Relaxed structures: BaSi2

In BaSi2, one Si atom in 16 was replaced by Ga, As or In. All runs used one cell of 24 atoms, in which the atoms and the lattice relaxed.

BaSi2 (P4332), relaxed in r2SCAN (our DFT code):
{"group": "P4_332", "cell": {"a": 6.74}, "sites": [["Ba", "4b", 0.125, 0.875, 0.375], ["Si", "8c", 0.0822, 0.4178, 0.5822]]}

BaSi2 (P4332), relaxed in N12 (VASP):
{"group": "P4_332", "cell": {"a": 6.558}, "sites": [["Ba", "4b", 0.125, 0.875, 0.375], ["Si", "8c", 0.0827, 0.4173, 0.5827]]}

BaSi2 (P4332), relaxed in r2SCAN+D3(BJ) (our DFT code):
{"group": "P4_332", "cell": {"a": 6.701}, "sites": [["Ba", "4b", 0.125, 0.875, 0.375], ["Si", "8c", 0.0821, 0.4179, 0.5821]]}

BaSi2 (P4332), relaxed in HSEsol (our DFT code):
{"group": "P4_332", "cell": {"a": 6.662}, "sites": [["Ba", "4b", 0.125, 0.875, 0.375], ["Si", "8c", 0.0813, 0.4187, 0.5813]]}

Ga substituting for Si in BaSi2 (P4332), 1 in 16, relaxed in r2SCAN (our DFT code):
{"group": "R3", "cell": {"a": 9.577, "c": 23.28}, "sites": [["Ba", "3a", 0, 0, 0.0637], ["Ba", "3a", 0, 0, 0.5615], ["Ba", "9b", 0.0004, 0.2511, 0.8129], ["Ba", "9b", 0.0826, 0.4148, 0.9791], ["Ga", "3a", 0, 0, 0.2121], ["Si", "3a", 0, 0, 0.4145], ["Si", "3a", 0, 0, 0.7089], ["Si", "3a", 0, 0, 0.9171], ["Si", "9b", 0.0509, 0.6111, 0.8607], ["Si", "9b", 0.0556, 0.6103, 0.3611], ["Si", "9b", 0.1117, 0.7206, 0.0968], ["Si", "9b", 0.1139, 0.7259, 0.5968]]}

Ga substituting for Si in BaSi2 (P4332), 1 in 16, relaxed in PBEsol (our DFT code):
{"group": "R3", "cell": {"a": 9.465, "c": 23.017}, "sites": [["Ba", "3a", 0, 0, 0.4383], ["Ba", "3a", 0, 0, 0.9367], ["Ba", "9b", 0.0015, 0.2522, 0.6875], ["Ba", "9b", 0.0828, 0.4155, 0.8538], ["Ga", "3a", 0, 0, 0.7876], ["Si", "3a", 0, 0, 0.0837], ["Si", "3a", 0, 0, 0.2904], ["Si", "3a", 0, 0, 0.5862], ["Si", "9b", 0.0537, 0.6057, 0.7368], ["Si", "9b", 0.0559, 0.7792, 0.57], ["Si", "9b", 0.108, 0.7245, 0.4723], ["Si", "9b", 0.1128, 0.7248, 0.972]]}

Ga substituting for Si in BaSi2 (P4332), 1 in 16, relaxed in N12 (VASP):
{"group": "R3", "cell": {"a": 9.327, "c": 22.667}, "sites": [["Ba", "3a", 0, 0, 0.4386], ["Ba", "3a", 0, 0, 0.9369], ["Ba", "9b", 0.0017, 0.2533, 0.6872], ["Ba", "9b", 0.0823, 0.4156, 0.8537], ["Ga", "3a", 0, 0, 0.7887], ["Si", "3a", 0, 0, 0.0829], ["Si", "3a", 0, 0, 0.2912], ["Si", "3a", 0, 0, 0.5858], ["Si", "9b", 0.0531, 0.7782, 0.57], ["Si", "9b", 0.0552, 0.6081, 0.7363], ["Si", "9b", 0.1051, 0.7225, 0.4727], ["Si", "9b", 0.1115, 0.722, 0.9722]]}

Ga substituting for Si in BaSi2 (P4332), 1 in 16, relaxed in r2SCAN+D3(BJ) (our DFT code):
{"group": "R3", "cell": {"a": 9.52, "c": 23.143}, "sites": [["Ba", "3a", 0, 0, 0.0636], ["Ba", "3a", 0, 0, 0.5615], ["Ba", "9b", 0.0004, 0.2512, 0.8129], ["Ba", "9b", 0.0826, 0.4147, 0.9791], ["Ga", "3a", 0, 0, 0.2119], ["Si", "3a", 0, 0, 0.4144], ["Si", "3a", 0, 0, 0.709], ["Si", "3a", 0, 0, 0.917], ["Si", "9b", 0.051, 0.6108, 0.8607], ["Si", "9b", 0.0555, 0.6101, 0.3611], ["Si", "9b", 0.1118, 0.7208, 0.0968], ["Si", "9b", 0.114, 0.7261, 0.5968]]}

Ga substituting for Si in BaSi2 (P4332), 1 in 16, relaxed in HSE06 (our DFT code):
{"group": "R3", "cell": {"a": 9.545, "c": 23.216}, "sites": [["Ba", "3a", 0, 0, 0.062], ["Ba", "3a", 0, 0, 0.5617], ["Ba", "9b", 0.0011, 0.2518, 0.8132], ["Ba", "9b", 0.0806, 0.4135, 0.9794], ["Ga", "3a", 0, 0, 0.2092], ["Si", "3a", 0, 0, 0.4144], ["Si", "3a", 0, 0, 0.7094], ["Si", "3a", 0, 0, 0.9165], ["Si", "9b", 0.0493, 0.6094, 0.8612], ["Si", "9b", 0.0554, 0.6093, 0.3614], ["Si", "9b", 0.1124, 0.7219, 0.0966], ["Si", "9b", 0.1146, 0.7263, 0.5971]]}

As substituting for Si in BaSi2 (P4332), 1 in 16, spin-polarized, relaxed in r2SCAN (our DFT code):
{"group": "R3", "cell": {"a": 9.597, "c": 23.293}, "sites": [["As", "3a", 0, 0, 0.2022], ["Ba", "3a", 0, 0, 0.0607], ["Ba", "3a", 0, 0, 0.5651], ["Ba", "9b", 0.0009, 0.2534, 0.8132], ["Ba", "9b", 0.0029, 0.2488, 0.3116], ["Si", "3a", 0, 0, 0.4153], ["Si", "3a", 0, 0, 0.7104], ["Si", "3a", 0, 0, 0.9161], ["Si", "9b", 0.0389, 0.6097, 0.8616], ["Si", "9b", 0.0563, 0.6072, 0.3618], ["Si", "9b", 0.11, 0.7197, 0.0964], ["Si", "9b", 0.1169, 0.7265, 0.5988]]}

As substituting for Si in BaSi2 (P4332), 1 in 16, spin-polarized, relaxed in PBEsol (our DFT code):
{"group": "R3", "cell": {"a": 9.475, "c": 23.065}, "sites": [["As", "3a", 0, 0, 0.2024], ["Ba", "3a", 0, 0, 0.0598], ["Ba", "3a", 0, 0, 0.5662], ["Ba", "9b", 0.0002, 0.2534, 0.8132], ["Ba", "9b", 0.0032, 0.2486, 0.3118], ["Si", "3a", 0, 0, 0.4153], ["Si", "3a", 0, 0, 0.7115], ["Si", "3a", 0, 0, 0.9151], ["Si", "9b", 0.0397, 0.6082, 0.8617], ["Si", "9b", 0.0553, 0.605, 0.362], ["Si", "9b", 0.1106, 0.7218, 0.0961], ["Si", "9b", 0.1173, 0.7279, 0.5985]]}

As substituting for Si in BaSi2 (P4332), 1 in 16, spin-polarized, relaxed in N12 (VASP):
{"group": "R3", "cell": {"a": 9.324, "c": 22.746}, "sites": [["As", "3a", 0, 0, 0.7976], ["Ba", "3a", 0, 0, 0.4339], ["Ba", "3a", 0, 0, 0.9418], ["Ba", "9b", 0.0016, 0.2538, 0.1869], ["Ba", "9b", 0.0873, 0.416, 0.3541], ["Si", "3a", 0, 0, 0.0844], ["Si", "3a", 0, 0, 0.2896], ["Si", "3a", 0, 0, 0.5835], ["Si", "9b", 0.0534, 0.7764, 0.5704], ["Si", "9b", 0.0575, 0.6091, 0.7346], ["Si", "9b", 0.0976, 0.7233, 0.4721], ["Si", "9b", 0.1154, 0.7257, 0.9717]]}

As substituting for Si in BaSi2 (P4332), 1 in 16, spin-polarized, relaxed in r2SCAN+D3(BJ) (our DFT code):
{"group": "R3", "cell": {"a": 9.539, "c": 23.163}, "sites": [["As", "3a", 0, 0, 0.7977], ["Ba", "3a", 0, 0, 0.4347], ["Ba", "3a", 0, 0, 0.9395], ["Ba", "9b", 0.0806, 0.4132, 0.8535], ["Ba", "9b", 0.0876, 0.418, 0.355], ["Si", "3a", 0, 0, 0.0841], ["Si", "3a", 0, 0, 0.2893], ["Si", "3a", 0, 0, 0.5847], ["Si", "9b", 0.0533, 0.7768, 0.5703], ["Si", "9b", 0.057, 0.6069, 0.7346], ["Si", "9b", 0.0964, 0.7238, 0.4717], ["Si", "9b", 0.1158, 0.7263, 0.9715]]}

In substituting for Si in BaSi2 (P4332), 1 in 16, relaxed in r2SCAN (our DFT code):
{"group": "R3", "cell": {"a": 9.646, "c": 23.369}, "sites": [["Ba", "3a", 0, 0, 0.0601], ["Ba", "3a", 0, 0, 0.5626], ["Ba", "9b", 0.0016, 0.2543, 0.3141], ["Ba", "9b", 0.0018, 0.2529, 0.8136], ["In", "3a", 0, 0, 0.2106], ["Si", "3a", 0, 0, 0.4137], ["Si", "3a", 0, 0, 0.7096], ["Si", "3a", 0, 0, 0.9165], ["Si", "9b", 0.0373, 0.6087, 0.86], ["Si", "9b", 0.0562, 0.6097, 0.3613], ["Si", "9b", 0.1115, 0.7177, 0.0959], ["Si", "9b", 0.1175, 0.7282, 0.5974]]}

In substituting for Si in BaSi2 (P4332), 1 in 16, relaxed in PBEsol (our DFT code):
{"group": "R3", "cell": {"a": 9.534, "c": 23.106}, "sites": [["Ba", "3a", 0, 0, 0.059], ["Ba", "3a", 0, 0, 0.563], ["Ba", "9b", 0.0022, 0.2533, 0.8137], ["Ba", "9b", 0.0026, 0.2547, 0.3142], ["In", "3a", 0, 0, 0.2104], ["Si", "3a", 0, 0, 0.413], ["Si", "3a", 0, 0, 0.7104], ["Si", "3a", 0, 0, 0.9154], ["Si", "9b", 0.0361, 0.6059, 0.8604], ["Si", "9b", 0.0553, 0.6078, 0.3616], ["Si", "9b", 0.1123, 0.7198, 0.0956], ["Si", "9b", 0.1182, 0.7295, 0.5973]]}

In substituting for Si in BaSi2 (P4332), 1 in 16, relaxed in N12 (VASP):
{"group": "R3", "cell": {"a": 9.399, "c": 22.754}, "sites": [["Ba", "3a", 0, 0, 0.0577], ["Ba", "3a", 0, 0, 0.563], ["Ba", "9b", 0.0017, 0.2536, 0.8139], ["Ba", "9b", 0.0029, 0.2558, 0.3146], ["In", "3a", 0, 0, 0.2085], ["Si", "3a", 0, 0, 0.4136], ["Si", "3a", 0, 0, 0.7097], ["Si", "3a", 0, 0, 0.9157], ["Si", "9b", 0.0349, 0.6079, 0.8602], ["Si", "9b", 0.0566, 0.78, 0.6948], ["Si", "9b", 0.1112, 0.7171, 0.0958], ["Si", "9b", 0.1172, 0.7267, 0.598]]}

In substituting for Si in BaSi2 (P4332), 1 in 16, relaxed in r2SCAN+D3(BJ) (our DFT code):
{"group": "R3", "cell": {"a": 9.591, "c": 23.233}, "sites": [["Ba", "3a", 0, 0, 0.06], ["Ba", "3a", 0, 0, 0.5626], ["Ba", "9b", 0.0015, 0.2543, 0.314], ["Ba", "9b", 0.0018, 0.253, 0.8136], ["In", "3a", 0, 0, 0.2105], ["Si", "3a", 0, 0, 0.4136], ["Si", "3a", 0, 0, 0.7097], ["Si", "3a", 0, 0, 0.9164], ["Si", "9b", 0.0372, 0.6083, 0.8601], ["Si", "9b", 0.0562, 0.6096, 0.3614], ["Si", "9b", 0.1116, 0.718, 0.0958], ["Si", "9b", 0.1175, 0.7282, 0.5974]]}

In substituting for Si in BaSi2 (P4332), 1 in 16, relaxed in HSE06 (our DFT code):
{"group": "R3", "cell": {"a": 9.615, "c": 23.291}, "sites": [["Ba", "3a", 0, 0, 0.0583], ["Ba", "3a", 0, 0, 0.5629], ["Ba", "9b", 0.002, 0.2532, 0.8139], ["Ba", "9b", 0.0034, 0.2564, 0.3142], ["In", "3a", 0, 0, 0.2079], ["Si", "3a", 0, 0, 0.4134], ["Si", "3a", 0, 0, 0.7101], ["Si", "3a", 0, 0, 0.9159], ["Si", "9b", 0.036, 0.6068, 0.8606], ["Si", "9b", 0.0557, 0.6084, 0.3616], ["Si", "9b", 0.1125, 0.7194, 0.0957], ["Si", "9b", 0.118, 0.7284, 0.5978]]}
